Relaxed structures: TlInTiF6

In TlInTiF6, one F atom in 24 (site 3 of 4) was replaced by S or Cl. All runs used one cell of 36 atoms, in which the atoms and the lattice relaxed.

TlInTiF6 (Cm), relaxed in HSE06:
{"group": "Cm", "cell": {"a": 9.891, "b": 6.411, "c": 5.104, "beta": 94.17}, "sites": [["F", "2a", 0.0215, 0.5, 0.0355], ["F", "2a", 0.2824, 0.5, 0.6015], ["F", "4b", 0.0471, 0.2978, 0.482], ["F", "4b", 0.2465, 0.2893, 0.1627], ["In", "2a", 0.3473, 0, 0.6419], ["Ti", "2a", 0.1546, 0.5, 0.3216], ["Tl", "2a", 0.4995, 0.5, 0.0092]]}

TlInTiF6 (Cm), relaxed in r2SCAN0:
{"group": "Cm", "cell": {"a": 9.625, "b": 6.34, "c": 4.912, "beta": 92.69}, "sites": [["F", "2a", 0.0214, 0.5, 0.0275], ["F", "2a", 0.2817, 0.5, 0.6104], ["F", "4b", 0.0415, 0.2976, 0.4886], ["F", "4b", 0.2502, 0.2877, 0.1579], ["In", "2a", 0.3428, 0, 0.6549], ["Ti", "2a", 0.1551, 0.5, 0.3219], ["Tl", "2a", 0.008, 0, 0.9914]]}

S substituting for F (site 3 of 4) in TlInTiF6 (Cm), 1 in 24, spin-polarized, relaxed in PBEsol:
36
Lattice="-0.0041 6.2318 4.914 -0.6282 -6.4506 5.1535 9.6899 0.502 -0.1898" pbc="T T T"
F 5.221 0.193 0.044
Ti 6.499 0.474 1.405
F 5.128 1.561 2.225
F 0.206 1.736 2.254
F -0.172 -2.186 2.509
S 5.558 -1.473 2.617
F 7.606 0.833 2.858
In 7.673 -2.923 3.098
F 2.529 2.768 3.071
In 7.959 3.477 3.086
F 2.104 -3.453 3.207
In 3.403 0.308 3.177
Tl 0.008 -0.338 4.672
Tl 4.695 3.641 4.912
Tl 4.183 -3.048 4.998
F 4.87 0.827 5.007
F -0.089 2.67 5.118
F -0.358 -3.177 5.261
F 7.162 -0.549 5.518
F 7.681 5.602 5.468
F 6.505 -4.43 5.725
F 1.738 -4.724 5.869
F 2.004 4.154 5.852
F 2.03 1.369 5.955
F 6.875 2.12 6.042
F 1.854 -2.012 6.14
Ti 6.013 0.475 6.481
Ti 1.038 2.793 6.615
Ti 0.777 -3.407 6.762
F 4.957 -1.02 6.932
F -0.155 1.52 7.474
F 4.72 1.472 7.522
F -0.265 -2.154 7.727
F 7.07 0.433 7.984
In 2.918 0.041 8.112
Tl -0.339 -0.266 9.756

S substituting for F (site 3 of 4) in TlInTiF6 (Cm), 1 in 24, spin-polarized, relaxed in r2SCAN:
36
Lattice="0.0534 6.3301 4.7896 -0.6329 -6.6611 5.1536 9.6204 0.568 -0.1452" pbc="T T T"
Ti 6.471 0.405 1.408
F 5.071 1.481 2.202
F 0.215 1.836 2.203
F -0.236 -2.247 2.569
S 5.563 -1.555 2.586
F 7.587 0.797 2.837
F 2.516 2.931 3.007
In 7.949 3.597 3.08
F 2.092 -3.418 3.231
In 7.669 -2.949 3.2
In 3.366 0.229 3.202
Tl -0.021 -0.303 4.725
Tl 4.737 3.6 4.734
F 5.255 6.461 4.795
F 4.875 0.803 4.951
F -0.046 2.775 5.013
Tl 4.217 -3.195 5.055
F -0.393 -3.311 5.192
F 7.724 5.653 5.322
F 7.091 -0.669 5.443
F 6.476 -4.713 5.713
F 1.75 -4.799 5.804
F 2.124 1.525 5.823
F 2.009 4.294 5.757
F 6.925 2.017 6.023
F 1.812 -2.097 6.052
Ti 6.009 0.413 6.436
Ti 1.107 2.894 6.51
Ti 0.779 -3.503 6.703
F 4.877 -1.048 6.871
F -0.08 1.576 7.335
F 4.742 1.429 7.487
F -0.321 -2.273 7.645
F 7.067 0.246 7.915
In 2.961 -0.009 8.105
Tl -0.328 -0.322 9.682

Cl substituting for F (site 3 of 4) in TlInTiF6 (Cm), 1 in 24, relaxed in HSE06:
36
Lattice="-0.3799 6.5948 5.2207 -0.2826 -6.588 5.2097 10.0394 -0.0772 -0.2047" pbc="T T T"
Ti 6.679 0.084 1.264
F 5.282 1.128 2.068
Cl 5.54 -1.813 2.5
F 0.312 -2.06 2.734
F 7.697 0.319 2.756
F 0.231 2.058 2.807
In 3.428 -0.045 3.147
F 2.58 3.357 3.128
F 2.603 -3.321 3.216
In 8.162 -3.609 3.46
In 8.14 3.192 3.639
Tl -0.013 -0.151 4.812
F 5.047 6.287 5.132
F 4.903 0.064 5.154
Tl 4.306 3.101 5.279
Tl 4.289 -3.261 5.432
F 7.021 -5.042 5.628
F -0.307 -3.261 5.681
F 7.159 -1.291 5.66
F 7.086 1.427 5.744
F -0.273 3.226 5.657
F 7.458 5.48 5.783
F 1.904 -1.938 6.137
F 1.884 -4.631 6.183
F 1.969 1.934 6.194
F 1.918 4.597 6.189
Ti 6.239 0.004 6.524
Ti 0.951 -3.271 7.065
Ti 0.978 3.249 7.081
F 5.081 -1.311 7.35
F 5.056 1.24 7.46
F -0.019 1.916 7.943
F -0.032 -1.949 7.97
F 7.358 0.017 7.963
In 3.256 -0.051 8.342
Tl -0.107 -0.078 10.012

Cl substituting for F (site 3 of 4) in TlInTiF6 (Cm), 1 in 24, relaxed in PBEsol:
36
Lattice="-0.2546 6.0962 5.0169 -0.2518 -6.1782 5.1168 9.8367 -0.0023 -0.0602" pbc="T T T"
Ti 6.541 0.118 1.4
F 5.213 1.214 2.245
Cl 5.353 -1.749 2.52
F 0.252 -1.828 2.575
F 0.216 1.783 2.564
F 7.573 0.244 2.915
In 3.203 -0.002 3.114
F 2.491 -3.094 3.239
F 2.492 3.111 3.16
In 7.987 -3.286 3.408
In 7.98 3.076 3.54
Tl -0.074 -0.112 4.81
Tl 4.509 2.9 4.96
F 4.88 0.018 5.139
F 5.021 5.956 5.06
F -0.055 -3.105 5.347
Tl 4.39 -3.117 5.251
F -0.032 2.978 5.277
F 7.132 -1.342 5.639
F 7.046 -4.615 5.718
F 7.393 4.954 5.68
F 7.089 1.375 5.778
F 2.206 1.688 5.983
F 2.108 4.378 5.998
F 2.078 -4.475 6.087
F 2.082 -1.742 6.059
Ti 6.176 -0.056 6.521
Ti 1.118 2.993 6.789
Ti 1.043 -3.101 6.863
F 5.041 -1.39 7.327
F 5.023 1.19 7.441
F 0.066 1.619 7.534
F -0.044 -1.79 7.661
F 7.298 -0.076 7.984
In 3.097 -0.059 8.131
Tl -0.097 -0.092 9.848
